Relaxed structures: CaN2

In CaN2, one N atom in 16 was replaced by B, C or O. All runs used one cell of 24 atoms, in which the atoms and the lattice relaxed.

B substituting for N in CaN2 (I4/mmm), 1 in 16, relaxed in r2SCAN (VASP):
{"group": "I4mm", "cell": {"a": 7.214, "c": 12.039}, "sites": [["B", "2a", 0, 0, 0.3118], ["Ca", "2a", 0, 0, 0.0047], ["Ca", "2a", 0, 0, 0.5181], ["Ca", "4b", 0, 0.5, 0.4943], ["Ca", "8c", 0.2454, 0.2454, 0.7482], ["N", "2a", 0, 0, 0.2044], ["N", "2a", 0, 0, 0.7079], ["N", "2a", 0, 0, 0.813], ["N", "4b", 0, 0.5, 0.192], ["N", "4b", 0, 0.5, 0.2959], ["N", "8c", 0.2488, 0.2488, 0.5497], ["N", "8c", 0.2497, 0.2497, 0.946]]}

B substituting for N in CaN2 (I4/mmm), 1 in 16, relaxed in PBEsol (Quantum ESPRESSO):
{"group": "I4mm", "cell": {"a": 7.134, "c": 11.91}, "sites": [["B", "2a", 0, 0, 0.3158], ["Ca", "2a", 0, 0, 0.0066], ["Ca", "2a", 0, 0, 0.5211], ["Ca", "4b", 0, 0.5, 0.493], ["Ca", "8c", 0.2463, 0.2463, 0.7478], ["N", "2a", 0, 0, 0.2061], ["N", "2a", 0, 0, 0.7097], ["N", "2a", 0, 0, 0.8157], ["N", "4b", 0, 0.5, 0.1903], ["N", "4b", 0, 0.5, 0.2954], ["N", "8c", 0.2484, 0.2484, 0.4446], ["N", "8c", 0.2486, 0.2486, 0.5496]]}

C substituting for N in CaN2 (I4/mmm), 1 in 16, relaxed in r2SCAN (VASP):
{"group": "I4mm", "cell": {"a": 7.19, "c": 11.983}, "sites": [["C", "2a", 0, 0, 0.3039], ["Ca", "2a", 0, 0, 0.5077], ["Ca", "2a", 0, 0, 0.9978], ["Ca", "4b", 0, 0.5, 0.498], ["Ca", "8c", 0.2413, 0.2413, 0.7497], ["N", "2a", 0, 0, 0.2034], ["N", "2a", 0, 0, 0.7007], ["N", "2a", 0, 0, 0.8067], ["N", "4b", 0, 0.5, 0.1952], ["N", "4b", 0, 0.5, 0.3001], ["N", "8c", 0.2489, 0.2489, 0.9469], ["N", "8c", 0.25, 0.25, 0.5517]]}

C substituting for N in CaN2 (I4/mmm), 1 in 16, relaxed in PBEsol (Quantum ESPRESSO):
{"group": "I4mm", "cell": {"a": 7.122, "c": 11.848}, "sites": [["C", "2a", 0, 0, 0.305], ["Ca", "2a", 0, 0, 0.5073], ["Ca", "2a", 0, 0, 0.9984], ["Ca", "4b", 0, 0.5, 0.4978], ["Ca", "8c", 0.2427, 0.2427, 0.7498], ["N", "2a", 0, 0, 0.2022], ["N", "2a", 0, 0, 0.7005], ["N", "2a", 0, 0, 0.8073], ["N", "4b", 0, 0.5, 0.1945], ["N", "4b", 0, 0.5, 0.3005], ["N", "8c", 0.2487, 0.2487, 0.9464], ["N", "8c", 0.2496, 0.2496, 0.5523]]}

O substituting for N in CaN2 (I4/mmm), 1 in 16, relaxed in r2SCAN (VASP):
24
Lattice="7.2275 -0.086 0.0822 -0.086 7.2275 -0.0822 3.7245 -3.7245 6.0458" pbc="T T T"
Ca 7.239 -0.107 0.135
N 1.772 1.772 0.61
N 1.751 5.382 0.58
N 5.361 5.361 0.61
N 5.389 1.743 0.651
N 3.586 -0.049 2.405
N 3.597 3.535 2.371
N 7.182 3.547 2.405
N 6.952 0.181 2.52
Ca 1.837 5.296 2.939
Ca 5.668 -1.679 3.046
Ca 8.812 1.465 3.046
Ca 5.356 1.777 3.003
N 3.641 -0.086 3.636
N 3.594 3.539 3.596
N 7.219 3.492 3.636
O 7.626 -0.493 3.693
N 5.506 -1.871 5.406
N 5.488 1.645 5.363
N 9.004 1.627 5.406
N 9.141 -2.009 5.461
Ca 3.68 -0.098 5.998
Ca 7.277 -0.144 6.027
Ca 7.231 3.453 5.998

O substituting for N in CaN2 (I4/mmm), 1 in 16, relaxed in PBEsol (Quantum ESPRESSO):
24
Lattice="7.1557 -0.0856 0.0855 -0.0856 7.1557 -0.0855 3.6911 -3.6911 5.9857" pbc="T T T"
Ca 7.156 -0.094 0.132
N 1.746 1.756 0.611
N 1.737 5.325 0.574
N 5.305 5.316 0.611
N 5.342 1.719 0.651
N 3.569 3.492 2.342
N 3.553 -0.047 2.373
N 7.109 3.508 2.373
N 6.898 0.163 2.505
Ca 1.821 5.241 2.903
Ca 5.603 -1.672 3.017
Ca 8.733 1.459 3.017
Ca 5.307 1.755 2.965
N 3.602 -0.083 3.605
N 3.56 3.501 3.57
N 7.145 3.459 3.605
O 7.549 -0.488 3.659
N 5.452 -1.848 5.348
N 5.442 1.62 5.3
N 8.91 1.61 5.348
N 9.053 -1.991 5.396
Ca 3.645 -0.101 5.935
Ca 7.162 3.417 5.935
Ca 7.218 -0.157 5.983
